Relaxed structures from a DFT study of In on Sc's site in Sc2O3 (Ia-3)

They can include metastable forms and reference structures, such as a clean host or a free molecule. Learned potentials proposed many of the starting structures, and made any amorphous part.

A periodic cell (InO48Sc31), relaxed in r2SCAN:
80
Lattice="0 0 -9.8336 0 9.8336 0 9.8336 0 0" pbc="T T T"
In 0.001 0 -9.827
Sc 4.918 0.001 -9.828
Sc 2.462 2.809 -9.832
Sc 0 4.918 -9.827
Sc 4.919 4.917 -9.828
Sc 7.375 7.024 -9.825
Sc 2.475 7.712 -9.821
O 3.518 1.287 -8.885
O 6.308 3.628 -8.892
O 1.394 6.196 -8.885
O 8.411 8.537 -8.859
O 8.866 1.424 -8.53
O 0.944 3.517 -8.543
O 5.856 6.307 -8.538
O 3.99 8.439 -8.539
O 6.197 0.944 -8.436
O 3.631 3.978 -8.438
O 8.545 5.845 -8.433
O 1.299 8.863 -8.405
Sc 4.914 2.457 -7.718
Sc 9.828 7.361 -7.707
Sc 7.714 0.006 -7.357
Sc 2.11 4.912 -7.373
Sc 7.024 4.915 -7.369
Sc 2.81 9.83 -7.366
Sc 9.832 2.463 -7.02
Sc 4.921 7.374 -7.016
O 1.287 0.943 -6.312
O 8.545 3.979 -6.3
O 3.63 5.855 -6.306
O 6.206 8.897 -6.301
O 3.979 1.392 -6.199
O 5.857 3.523 -6.199
O 0.938 6.307 -6.2
O 8.892 8.442 -6.19
O 1.393 3.63 -5.85
O 8.442 1.289 -5.841
O 6.313 6.205 -5.849
O 3.529 8.544 -5.85
Sc 4.918 0 -4.912
Sc 2.458 2.11 -4.916
Sc 7.376 2.81 -4.909
Sc 0.002 4.918 -4.912
Sc 4.918 4.917 -4.913
Sc 2.461 7.023 -4.914
Sc 7.379 7.724 -4.907
Sc 0.003 9.833 -4.911
O 6.308 1.289 -3.973
O 3.525 3.628 -3.973
O 8.443 6.204 -3.973
O 1.397 8.543 -3.982
O 0.945 1.392 -3.633
O 8.9 3.527 -3.625
O 3.981 6.31 -3.623
O 5.857 8.444 -3.624
O 3.631 0.937 -3.522
O 6.208 3.978 -3.518
O 1.292 5.855 -3.522
O 8.549 8.892 -3.512
Sc 4.917 2.459 -2.806
Sc 0.005 7.372 -2.803
Sc 7.028 0.003 -2.456
Sc 2.812 4.919 -2.455
Sc 7.727 4.922 -2.45
Sc 2.123 9.827 -2.467
Sc 0.009 2.474 -2.117
Sc 4.924 7.377 -2.104
O 8.539 0.97 -1.418
O 1.291 3.99 -1.388
O 6.206 5.855 -1.386
O 3.641 8.89 -1.386
O 5.847 1.394 -1.284
O 3.981 3.528 -1.285
O 8.894 6.317 -1.281
O 0.971 8.41 -1.292
O 1.425 1.297 -0.964
O 8.444 3.638 -0.939
O 3.529 6.205 -0.932
O 6.318 8.548 -0.937
Sc 7.365 2.122 -0.001

A periodic cell (InO48Sc31, charge +2), relaxed in r2SCAN:
80
Lattice="0 0 -9.8336 0 9.8336 0 9.8336 0 0" pbc="T T T"
Sc 7.304 2.168 -9.76
Sc 2.512 2.849 -9.803
Sc 0.018 4.891 -9.817
Sc 4.969 4.901 -9.831
Sc 7.391 7.062 -9.827
Sc 2.697 7.589 -9.635
In 0.174 0.179 -9.512
O 3.526 1.286 -8.877
O 6.329 3.625 -8.864
O 1.412 6.16 -8.891
O 8.459 8.576 -8.86
O 8.808 1.507 -8.509
O 0.956 3.506 -8.526
O 8.549 5.844 -8.455
O 5.875 6.309 -8.538
O 4.093 8.448 -8.503
O 1.417 8.773 -8.451
O 6.171 0.934 -8.435
O 3.663 3.993 -8.414
Sc 4.908 2.462 -7.685
Sc 9.827 7.323 -7.719
Sc 7.038 4.921 -7.351
Sc 2.864 0.009 -7.33
Sc 2.125 4.899 -7.342
Sc 7.69 9.823 -7.344
Sc 0.006 2.501 -6.977
Sc 4.939 7.338 -6.979
O 1.289 0.921 -6.365
O 8.553 3.994 -6.287
O 3.626 5.853 -6.284
O 6.197 8.885 -6.3
O 3.986 1.388 -6.182
O 5.867 3.514 -6.191
O 0.944 6.308 -6.191
O 8.908 8.428 -6.237
O 8.448 1.286 -5.853
O 6.305 6.175 -5.851
O 1.404 3.629 -5.829
O 3.512 8.537 -5.833
Sc 7.355 7.708 -4.97
Sc 9.827 9.826 -4.952
Sc 2.478 2.12 -4.925
Sc 7.382 2.8 -4.911
Sc 0.016 4.92 -4.901
Sc 4.918 4.897 -4.905
Sc 2.45 7.021 -4.879
Sc 4.905 9.819 -4.907
O 6.301 1.268 -3.988
O 3.539 3.608 -3.962
O 8.419 6.198 -3.972
O 1.371 8.533 -3.88
O 0.966 1.421 -3.673
O 8.443 8.879 -3.688
O 8.917 3.523 -3.628
O 3.972 6.286 -3.611
O 5.805 8.406 -3.634
O 3.638 0.928 -3.485
O 6.225 3.966 -3.511
O 1.271 5.867 -3.493
Sc 9.693 7.38 -2.886
Sc 4.949 2.461 -2.803
Sc 2.099 0.081 -2.494
Sc 2.822 4.903 -2.465
Sc 7.737 4.887 -2.453
Sc 6.971 9.747 -2.544
Sc 0.103 2.52 -2.155
Sc 4.9 7.335 -2.101
O 8.832 0.585 -1.646
O 9.795 9.229 -1.641
O 1.317 3.994 -1.384
O 6.247 5.856 -1.388
O 5.994 1.375 -1.307
O 4.027 3.497 -1.274
O 8.961 6.328 -1.279
O 3.413 8.809 -1.316
O 8.475 3.506 -0.974
O 6.243 8.538 -0.957
O 1.463 1.351 -0.925
O 3.573 6.147 -0.915
Sc 4.918 0.032 -0.004

A periodic cell (InO48Sc31, charge -2), relaxed in r2SCAN:
80
Lattice="0 0 -9.8336 0 9.8336 0 9.8336 0 0" pbc="T T T"
Sc 4.911 4.939 -9.828
Sc 7.4 7.071 -9.803
Sc 2.451 7.686 -9.789
In 0.315 0.314 -9.519
O 3.526 1.298 -8.915
O 6.257 3.644 -8.91
O 1.383 6.113 -8.933
O 8.404 8.551 -8.788
O 4.054 8.449 -8.558
O 6.114 0.901 -8.451
O 0.919 3.525 -8.538
O 5.864 6.311 -8.532
O 8.503 1.728 -8.352
O 3.622 3.985 -8.44
O 8.515 5.812 -8.447
O 1.483 8.498 -8.102
Sc 4.902 2.445 -7.74
Sc 9.786 7.33 -7.676
Sc 7.685 0.044 -7.382
Sc 2.092 4.902 -7.39
Sc 7.017 4.887 -7.381
Sc 2.803 9.829 -7.39
Sc 9.826 2.445 -7.029
Sc 4.931 7.388 -7.021
O 1.296 0.92 -6.307
O 8.54 3.999 -6.27
O 3.63 5.853 -6.322
O 6.213 8.898 -6.297
O 3.985 1.395 -6.211
O 5.852 3.513 -6.202
O 0.923 6.257 -6.189
O 8.87 8.421 -6.167
O 8.448 1.275 -5.779
O 1.395 3.622 -5.848
O 6.317 6.199 -5.846
O 3.563 8.542 -5.835
Sc 4.939 0.006 -4.923
Sc 2.444 2.094 -4.931
Sc 7.387 2.811 -4.902
Sc 0.005 4.911 -4.895
Sc 4.913 4.914 -4.921
Sc 2.453 7.018 -4.948
Sc 7.387 7.725 -4.895
Sc 0.001 9.814 -4.929
O 6.311 1.301 -3.968
O 3.513 3.632 -3.981
O 8.45 6.211 -3.96
O 1.387 8.516 -4.021
O 0.901 1.385 -3.72
O 3.645 0.924 -3.576
O 8.898 3.536 -3.621
O 3.987 6.316 -3.634
O 5.873 8.452 -3.623
O 6.199 3.988 -3.517
O 1.302 5.865 -3.524
O 8.561 8.886 -3.493
Sc 4.889 2.453 -2.816
Sc 0.03 7.399 -2.763
Sc 2.157 9.788 -2.503
Sc 7.072 0.03 -2.434
Sc 2.81 4.932 -2.446
Sc 7.725 4.94 -2.446
Sc 0.043 2.452 -2.149
Sc 4.939 7.389 -2.109
O 8.552 1.043 -1.428
O 1.274 4.056 -1.386
O 6.21 5.873 -1.383
O 3.665 8.871 -1.414
O 5.814 1.387 -1.317
O 1.727 1.482 -1.333
O 3.998 3.564 -1.293
O 8.886 6.342 -1.272
O 1.046 8.404 -1.284
O 8.419 3.666 -0.964
O 3.536 6.214 -0.936
O 6.342 8.561 -0.948
Sc 4.903 0.001 -0.021
Sc 7.332 2.158 -0.046
Sc 2.443 2.804 -0.008
Sc 9.812 4.904 0

A periodic cell (InO48Sc31, charge -1, atomic moments summing to 0.8 μB), relaxed in r2SCAN:
80
Lattice="0 0 -9.8336 0 9.8336 0 9.8336 0 0" pbc="T T T"
Sc 0.004 4.916 -9.832
Sc 7.377 7.02 -9.813
Sc 2.483 7.691 -9.81
O 3.505 1.278 -8.893
O 6.293 3.627 -8.9
O 1.401 6.171 -8.889
O 8.321 8.478 -8.745
O 0.945 3.498 -8.555
O 8.79 1.474 -8.512
O 5.85 6.288 -8.537
O 4.021 8.438 -8.538
O 6.176 0.942 -8.439
O 3.629 3.969 -8.447
O 8.545 5.807 -8.438
O 1.326 8.785 -8.356
Sc 4.905 2.446 -7.727
Sc 9.814 7.357 -7.693
Sc 7.695 0.022 -7.354
Sc 2.108 4.898 -7.385
Sc 7.023 4.898 -7.377
Sc 2.805 9.811 -7.376
Sc 9.814 2.455 -7.033
Sc 4.936 7.375 -7.019
O 1.281 0.939 -6.331
O 8.539 3.979 -6.295
O 3.634 5.847 -6.319
O 6.205 8.897 -6.288
O 3.976 1.386 -6.207
O 5.852 3.514 -6.203
O 0.937 6.288 -6.204
O 8.9 8.438 -6.164
O 1.391 3.623 -5.861
O 6.32 6.201 -5.85
O 3.54 8.533 -5.853
O 8.444 1.293 -5.816
Sc 2.453 2.105 -4.933
Sc 7.38 2.811 -4.902
Sc 0.001 4.914 -4.921
Sc 4.92 4.915 -4.919
Sc 2.459 7.014 -4.933
Sc 7.387 7.727 -4.903
Sc 0.003 9.831 -4.912
Sc 4.917 9.831 -4.92
O 6.294 1.293 -3.988
O 3.521 3.63 -3.984
O 8.445 6.203 -3.979
O 1.399 8.537 -4.022
O 0.948 1.395 -3.662
O 8.903 3.543 -3.632
O 3.988 6.313 -3.631
O 5.858 8.442 -3.629
O 3.632 0.931 -3.544
O 6.204 3.981 -3.517
O 1.297 5.843 -3.544
O 8.554 8.89 -3.501
Sc 4.905 2.452 -2.816
Sc 0.021 7.367 -2.811
Sc 7.027 0.018 -2.463
Sc 2.815 4.931 -2.458
Sc 7.731 4.929 -2.452
Sc 2.142 9.81 -2.473
Sc 0.027 2.478 -2.143
Sc 4.936 7.382 -2.106
O 8.484 1.085 -1.518
O 1.298 4.017 -1.394
O 6.208 5.852 -1.39
O 1.091 8.312 -1.356
O 3.673 8.894 -1.395
O 5.813 1.393 -1.292
O 3.985 3.537 -1.299
O 8.897 6.329 -1.283
O 1.479 1.321 -1.048
O 8.443 3.669 -0.938
O 3.549 6.199 -0.935
O 6.338 8.548 -0.941
Sc 7.363 2.138 -0.025
Sc 2.459 2.8 -0.024
Sc 4.919 4.912 0.001
Sc 4.922 9.83 0
In 9.799 9.792 -0.04

A periodic cell (InO48Sc31), relaxed in r2SCAN:
80
Lattice="0 0 -9.8336 0 9.8336 0 9.8336 0 0" pbc="T T T"
O 3.544 1.309 -8.937
O 6.31 3.626 -8.898
O 1.391 6.2 -8.901
O 8.428 8.542 -8.898
O 3.984 8.412 -8.557
O 8.895 1.391 -8.549
O 0.939 3.522 -8.546
O 5.859 6.307 -8.541
O 1.268 8.876 -8.457
O 6.205 0.935 -8.445
O 3.628 3.986 -8.447
O 8.544 5.852 -8.443
Sc 4.924 2.466 -7.737
Sc 9.825 7.369 -7.728
In 2.785 0 -7.376
Sc 7.724 0 -7.38
Sc 2.107 4.917 -7.379
Sc 7.024 4.916 -7.377
Sc 9.825 2.466 -7.03
Sc 4.923 7.367 -7.014
O 1.266 0.959 -6.299
O 8.545 3.982 -6.309
O 3.627 5.846 -6.309
O 6.207 8.897 -6.313
O 3.983 1.422 -6.197
O 5.858 3.527 -6.212
O 0.939 6.314 -6.209
O 8.894 8.444 -6.206
O 8.428 1.291 -5.859
O 1.389 3.636 -5.854
O 6.31 6.206 -5.856
O 3.543 8.525 -5.818
Sc 4.923 0.005 -4.914
Sc 9.828 0.004 -4.915
Sc 2.454 2.122 -4.904
Sc 7.373 2.812 -4.919
Sc -0.001 4.92 -4.918
Sc 4.915 4.914 -4.92
Sc 2.459 7.021 -4.915
Sc 7.375 7.726 -4.919
O 6.31 1.29 -3.975
O 3.523 3.63 -3.977
O 8.438 6.207 -3.981
O 1.387 8.548 -3.985
O 0.936 1.396 -3.624
O 8.895 3.524 -3.63
O 3.98 6.304 -3.629
O 5.855 8.446 -3.634
O 3.628 0.947 -3.52
O 6.204 3.977 -3.526
O 1.288 5.856 -3.524
O 8.542 8.898 -3.526
Sc 4.918 2.46 -2.804
Sc 9.831 7.375 -2.816
Sc 2.107 0.002 -2.462
Sc 7.024 0 -2.459
Sc 2.81 4.916 -2.461
Sc 7.725 4.917 -2.461
Sc 9.832 2.458 -2.106
Sc 4.918 7.376 -2.117
O 8.543 0.937 -1.396
O 1.288 3.978 -1.398
O 6.203 5.856 -1.396
O 3.626 8.889 -1.403
O 5.855 1.39 -1.287
O 3.98 3.529 -1.291
O 8.895 6.308 -1.292
O 0.937 8.44 -1.298
O 1.385 1.284 -0.935
O 8.439 3.627 -0.942
O 3.523 6.204 -0.945
O 6.311 8.542 -0.946
Sc 7.377 2.106 -0.002
Sc 2.456 2.812 -0.007
Sc 4.917 4.921 -0.001
Sc 9.833 4.915 -0.001
Sc 7.374 7.021 -0.003
Sc 2.455 7.713 -0.019
Sc 4.923 9.828 -0.009
Sc 9.827 9.831 -0.005

A periodic cell (InO48Sc31, charge +2), relaxed in r2SCAN:
80
Lattice="0 0 -9.8336 0 9.8336 0 9.8336 0 0" pbc="T T T"
O 3.564 1.319 -8.966
O 6.312 3.636 -8.897
O 8.476 8.544 -8.888
O 1.379 6.345 -8.842
O 8.835 1.433 -8.583
O 0.933 3.573 -8.571
O 3.945 8.359 -8.599
O 3.626 4 -8.455
O 5.862 6.314 -8.544
O 6.185 0.932 -8.44
O 8.543 5.844 -8.433
O 1.038 9.318 -7.951
Sc 4.936 2.503 -7.745
Sc 9.746 7.311 -7.643
In 3.079 -0.001 -7.376
Sc 2.11 4.917 -7.376
Sc 7.017 4.918 -7.375
Sc 7.71 9.832 -7.376
Sc 9.745 2.522 -7.108
Sc 4.936 7.331 -7.008
O 1.034 0.513 -6.801
O 8.542 3.99 -6.32
O 3.626 5.834 -6.296
O 6.184 8.9 -6.312
O 3.945 1.474 -6.152
O 5.862 3.521 -6.209
O 0.933 6.261 -6.18
O 8.834 8.4 -6.169
O 8.475 1.29 -5.864
O 1.378 3.488 -5.91
O 6.31 6.197 -5.853
O 3.565 8.514 -5.784
Sc 7.384 2.801 -4.92
Sc 0.006 4.889 -4.898
Sc 4.939 4.921 -4.913
Sc 2.46 7.005 -4.895
Sc 7.362 7.693 -4.9
Sc 4.954 9.829 -4.865
Sc 9.764 9.763 -4.87
Sc 2.543 2.197 -4.814
O 6.335 1.286 -3.972
O 3.54 3.65 -3.957
O 8.464 6.195 -3.971
O 1.383 8.533 -3.947
O 0.961 1.377 -3.737
O 8.899 3.511 -3.637
O 3.993 6.303 -3.629
O 5.872 8.445 -3.624
O 3.656 0.965 -3.48
O 6.219 3.977 -3.526
O 1.295 5.839 -3.511
O 8.552 8.874 -3.5
Sc 4.957 2.471 -2.783
Sc 0.014 7.353 -2.78
Sc 2.126 0 -2.459
Sc 7.035 0 -2.459
Sc 2.82 4.916 -2.459
Sc 7.732 4.916 -2.46
Sc 0.013 2.48 -2.138
Sc 4.957 7.362 -2.135
O 8.551 0.959 -1.418
O 1.295 3.992 -1.407
O 6.219 5.855 -1.392
O 3.656 8.87 -1.438
O 5.871 1.389 -1.293
O 3.993 3.529 -1.289
O 8.898 6.32 -1.281
O 0.96 8.455 -1.181
O 1.384 1.301 -0.972
O 3.541 6.184 -0.962
O 8.464 3.638 -0.947
O 6.335 8.547 -0.946
Sc 4.954 0.003 -0.052
Sc 2.543 7.636 -0.105
Sc 9.765 0.071 -0.049
Sc 7.361 2.14 -0.018
Sc 2.462 2.827 -0.021
Sc 0.007 4.944 -0.021
Sc 4.939 4.911 -0.005
Sc 7.384 7.033 0.001

A periodic cell (InO48Sc31, charge -2), relaxed in r2SCAN:
80
Lattice="0 0 -9.8336 0 9.8336 0 9.8336 0 0" pbc="T T T"
Sc 4.899 4.92 -9.814
Sc 7.377 7.02 -9.812
Sc 4.878 9.822 -9.775
O 3.596 1.361 -9.033
O 6.284 3.612 -8.891
O 1.405 6.217 -8.909
O 8.42 8.549 -8.901
O 1.205 8.908 -8.687
O 8.876 1.416 -8.583
O 0.925 3.543 -8.56
O 5.87 6.285 -8.531
O 3.982 8.39 -8.513
O 6.207 0.932 -8.433
O 3.613 3.978 -8.437
O 8.551 5.848 -8.435
Sc 4.85 2.38 -7.726
Sc 0.064 7.423 -7.717
Sc 7.741 0.01 -7.391
Sc 2.091 4.921 -7.378
Sc 7.01 4.9 -7.377
Sc 9.792 2.505 -7.052
Sc 4.955 7.376 -6.973
In 2.459 9.315 -6.963
O 1.188 1.132 -6.307
O 8.517 3.991 -6.291
O 3.614 5.828 -6.326
O 6.275 8.91 -6.322
O 3.936 1.276 -6.21
O 5.827 3.495 -6.2
O 0.848 6.219 -6.227
O 8.896 8.451 -6.217
O 8.401 1.294 -5.871
O 1.405 3.665 -5.846
O 6.334 6.188 -5.848
O 3.978 8.282 -5.387
Sc 2.413 7.065 -4.999
Sc 0.049 9.82 -4.969
Sc 5.007 0.028 -4.901
Sc 2.467 2.115 -4.945
Sc 7.366 2.81 -4.918
Sc 0.005 4.905 -4.912
Sc 4.9 4.923 -4.914
Sc 7.403 7.732 -4.914
O 3.528 3.621 -3.985
O 8.438 6.205 -3.971
O 1.41 8.557 -3.955
O 6.361 1.309 -3.919
O 0.964 1.402 -3.634
O 8.881 3.52 -3.624
O 4.01 6.25 -3.587
O 5.969 8.433 -3.573
O 3.655 0.964 -3.512
O 6.204 3.988 -3.519
O 1.297 5.87 -3.544
O 8.584 8.914 -3.54
Sc 4.926 2.457 -2.788
Sc 0.012 7.387 -2.828
Sc 2.124 0.015 -2.474
Sc 2.818 4.93 -2.472
Sc 7.724 4.928 -2.455
Sc 7.038 9.823 -2.432
Sc 0.01 2.474 -2.126
Sc 4.932 7.374 -2.123
O 8.532 0.988 -1.436
O 1.279 3.998 -1.411
O 6.208 5.847 -1.376
O 0.937 8.455 -1.365
O 3.637 8.889 -1.402
O 5.854 1.381 -1.276
O 3.981 3.546 -1.3
O 8.896 6.326 -1.291
O 1.374 1.306 -0.968
O 8.434 3.647 -0.937
O 3.527 6.208 -0.936
O 6.316 8.535 -0.911
Sc 9.8 0.012 -0.069
Sc 7.348 2.121 -0.007
Sc 2.463 2.801 -0.002
Sc 0.004 4.938 -0.001
Sc 2.458 7.754 -0.027

A periodic cell (InO48Sc31, charge -1, atomic moments summing to 0.8 μB), relaxed in r2SCAN:
80
Lattice="0 0 -9.8336 0 9.8336 0 9.8336 0 0" pbc="T T T"
O 3.622 1.35 -9.021
O 6.311 3.621 -8.906
O 1.39 6.17 -8.912
O 8.386 8.533 -8.896
O 8.893 1.385 -8.553
O 4.004 8.357 -8.607
O 0.933 3.516 -8.547
O 8.539 5.834 -8.457
O 5.866 6.291 -8.547
O 1.197 8.799 -8.529
O 6.211 0.929 -8.447
O 3.626 3.99 -8.45
Sc 4.92 2.453 -7.742
Sc 9.804 7.354 -7.737
In 2.729 0.007 -7.389
Sc 2.105 4.915 -7.382
Sc 7.013 4.914 -7.382
Sc 7.72 9.832 -7.382
Sc 9.808 2.474 -7.026
Sc 4.915 7.379 -7.021
O 8.54 3.995 -6.304
O 3.624 5.839 -6.315
O 6.209 8.899 -6.321
O 1.197 1.022 -6.227
O 4.006 1.478 -6.159
O 5.867 3.542 -6.214
O 0.933 6.314 -6.215
O 8.892 8.447 -6.206
O 8.39 1.297 -5.864
O 1.388 3.657 -5.851
O 6.307 6.21 -5.862
O 3.61 8.489 -5.755
Sc 4.916 0.016 -4.924
Sc 9.806 0.024 -4.906
Sc 2.443 2.126 -4.905
Sc 7.363 2.819 -4.919
Sc 0.001 4.924 -4.921
Sc 4.911 4.915 -4.926
Sc 2.463 7.026 -4.924
Sc 7.367 7.732 -4.926
O 6.316 1.299 -3.967
O 3.523 3.638 -3.975
O 8.43 6.206 -3.99
O 1.377 8.551 -4.008
O 0.929 1.393 -3.591
O 8.896 3.524 -3.63
O 3.979 6.297 -3.631
O 5.863 8.445 -3.633
O 3.622 0.949 -3.515
O 6.202 3.985 -3.527
O 1.285 5.861 -3.526
O 8.533 8.894 -3.525
Sc 4.916 2.456 -2.809
Sc 9.826 7.379 -2.831
Sc 2.806 4.914 -2.466
Sc 7.727 4.915 -2.466
Sc 2.099 9.832 -2.465
Sc 7.015 9.832 -2.463
Sc 9.828 2.451 -2.098
Sc 4.916 7.375 -2.125
O 8.535 0.935 -1.404
O 1.285 3.97 -1.403
O 6.202 5.846 -1.403
O 3.622 8.881 -1.42
O 5.865 1.389 -1.3
O 3.981 3.534 -1.301
O 8.897 6.303 -1.3
O 0.928 8.44 -1.336
O 3.521 6.192 -0.959
O 6.32 8.527 -0.964
O 1.375 1.277 -0.92
O 8.431 3.624 -0.943
Sc 7.371 2.096 -0.005
Sc 2.462 2.804 -0.009
Sc -0.001 4.905 -0.006
Sc 4.912 4.918 -0.005
Sc 7.366 7.01 -0.013
Sc 2.445 7.703 -0.023
Sc 4.919 9.815 -0.012
Sc 9.809 9.808 -0.018

A periodic cell (InO96Sc63), relaxed in r2SCAN:
160
Lattice="-9.8336 -9.8336 0 -9.8336 0 -9.8336 0 -9.8336 -9.8336" pbc="T T T"
O -11.265 -11.14 -18.691
O -13.817 -13.36 -18.378
O -16.037 -15.687 -18.272
Sc -12.647 -14.753 -17.208
Sc -11.956 -9.825 -17.19
Sc -14.752 -12.293 -16.856
Sc -9.835 -7.368 -16.853
O -16.04 -13.812 -16.145
O -13.465 -10.771 -16.139
O -8.546 -8.892 -16.147
O -15.687 -18.272 -16.037
O -13.814 -16.145 -16.04
O -10.774 -11.227 -16.029
O -18.272 -16.036 -15.688
O -13.357 -13.461 -15.688
O -11.226 -8.542 -15.679
Sc -12.293 -16.856 -14.752
Sc -14.75 -14.75 -14.751
Sc -17.208 -12.646 -14.753
Sc -7.376 -7.727 -14.75
Sc -12.292 -11.941 -14.746
Sc -9.832 -9.834 -14.749
O -13.36 -18.377 -13.816
O -16.145 -16.039 -13.813
O -11.226 -13.46 -13.813
O -8.439 -11.123 -13.812
O -13.357 -8.544 -13.813
O -10.771 -16.139 -13.466
O -15.688 -13.356 -13.461
O -13.813 -11.226 -13.461
O -8.896 -8.44 -13.462
O -10.771 -6.31 -13.461
O -13.461 -15.688 -13.357
O -18.377 -13.816 -13.36
O -8.544 -13.813 -13.357
O -11.121 -10.77 -13.353
O -6.207 -8.896 -13.357
Sc -14.753 -17.208 -12.647
Sc -9.832 -12.291 -12.644
Sc -16.856 -14.751 -12.294
Sc -11.941 -14.745 -12.293
Sc -12.643 -9.832 -12.292
Sc -7.727 -9.833 -12.292
Sc -2.814 -9.832 -12.299
Sc -11.94 -4.917 -12.291
Sc -9.825 -17.189 -11.956
Sc -14.746 -12.292 -11.941
Sc -4.917 -12.291 -11.94
Sc -9.834 -7.375 -11.94
O -11.14 -18.69 -11.264
O -8.542 -15.679 -11.226
O -13.461 -13.813 -11.226
O -16.029 -10.774 -11.228
O -6.205 -10.771 -11.228
O -11.122 -8.894 -11.227
O -8.543 -5.855 -11.228
O -10.771 -13.352 -11.121
O -18.691 -11.264 -11.14
O -8.895 -11.227 -11.123
O -13.812 -8.439 -11.123
O -3.988 -8.442 -11.125
O -5.854 -6.31 -11.123
O -10.775 -3.519 -11.121
O -11.227 -16.029 -10.775
O -16.139 -13.465 -10.772
O -6.31 -13.46 -10.771
O -13.353 -11.121 -10.771
O -3.52 -11.121 -10.776
O -8.44 -8.545 -10.773
O -11.227 -6.205 -10.772
Sc -7.369 -16.853 -9.836
Sc -9.834 -14.749 -9.832
Sc -12.292 -12.643 -9.832
Sc -17.19 -11.955 -9.826
Sc -7.375 -11.939 -9.834
Sc -14.749 -9.832 -9.834
Sc -9.834 -9.833 -9.834
Sc -4.918 -9.835 -9.833
Sc -12.292 -7.727 -9.834
Sc -2.477 -7.712 -9.842
Sc -7.375 -7.024 -9.836
Sc -9.833 -4.918 -9.835
Sc -4.917 -4.917 -9.834
Sc -12.298 -2.814 -9.832
O -8.44 -13.461 -8.896
O -11.227 -11.122 -8.895
O -16.147 -8.545 -8.892
O -6.314 -8.545 -8.897
O -13.357 -6.207 -8.897
O -3.528 -6.202 -8.896
O -8.44 -3.638 -8.893
O -8.892 -16.147 -8.547
O -13.813 -13.357 -8.544
O -15.679 -11.225 -8.542
O -5.856 -11.228 -8.544
O -10.772 -8.44 -8.545
O -0.976 -8.402 -8.527
O -8.897 -6.314 -8.546
O -11.124 -13.812 -8.439
O -8.545 -10.773 -8.441
O -13.462 -8.896 -8.439
O -3.639 -8.893 -8.44
O -6.207 -5.854 -8.441
O -11.125 -3.988 -8.442
O -8.527 -0.977 -8.403
Sc -9.834 -12.292 -7.728
Sc -14.751 -7.376 -7.728
Sc -4.922 -7.375 -7.727
Sc -9.842 -2.477 -7.712
Sc -7.728 -14.75 -7.377
Sc -16.854 -9.834 -7.369
Sc -11.94 -9.833 -7.375
Sc -7.024 -9.834 -7.376
Sc -7.726 -4.921 -7.375
Sc -2.812 -4.915 -7.374
Sc -9.835 -7.375 -7.024
Sc -4.915 -2.459 -7.021
O -13.46 -10.771 -6.31
O -8.546 -8.896 -6.315
O -11.123 -5.854 -6.311
O -1.29 -5.85 -6.308
O -6.206 -3.979 -6.31
O -8.897 -13.357 -6.207
O -10.771 -11.227 -6.206
O -5.854 -8.441 -6.207
O -3.979 -6.31 -6.206
O -8.896 -3.528 -6.202
O -6.311 -11.123 -5.855
O -11.228 -8.543 -5.855
O -8.441 -6.207 -5.855
O -3.522 -3.628 -5.854
O -6.308 -1.29 -5.852
Sc -12.291 -11.94 -4.918
Sc -9.835 -9.833 -4.919
Sc -4.917 -9.833 -4.917
Sc -7.375 -7.726 -4.921
Sc -2.459 -7.02 -4.914
Sc -9.834 -4.917 -4.917
Sc -4.917 -4.917 -4.917
Sc 0 -4.916 -4.917
Sc -7.374 -2.811 -4.916
Sc -4.917 0 -4.917
O -8.441 -11.125 -3.989
O -6.311 -6.206 -3.98
O -1.395 -3.63 -3.98
O -8.893 -8.44 -3.639
O -5.854 -3.522 -3.628
O -3.98 -1.395 -3.631
O -11.121 -10.775 -3.521
O -6.202 -8.895 -3.529
O -3.628 -5.854 -3.523
Sc -9.832 -12.298 -2.815
Sc -4.915 -7.374 -2.811
Sc -7.711 -9.841 -2.478
Sc -7.02 -4.914 -2.46
O -3.631 -3.98 -1.395
O -5.851 -6.307 -1.29
O -8.402 -8.527 -0.977
Sc -4.917 -4.917 0
In 0 0 0
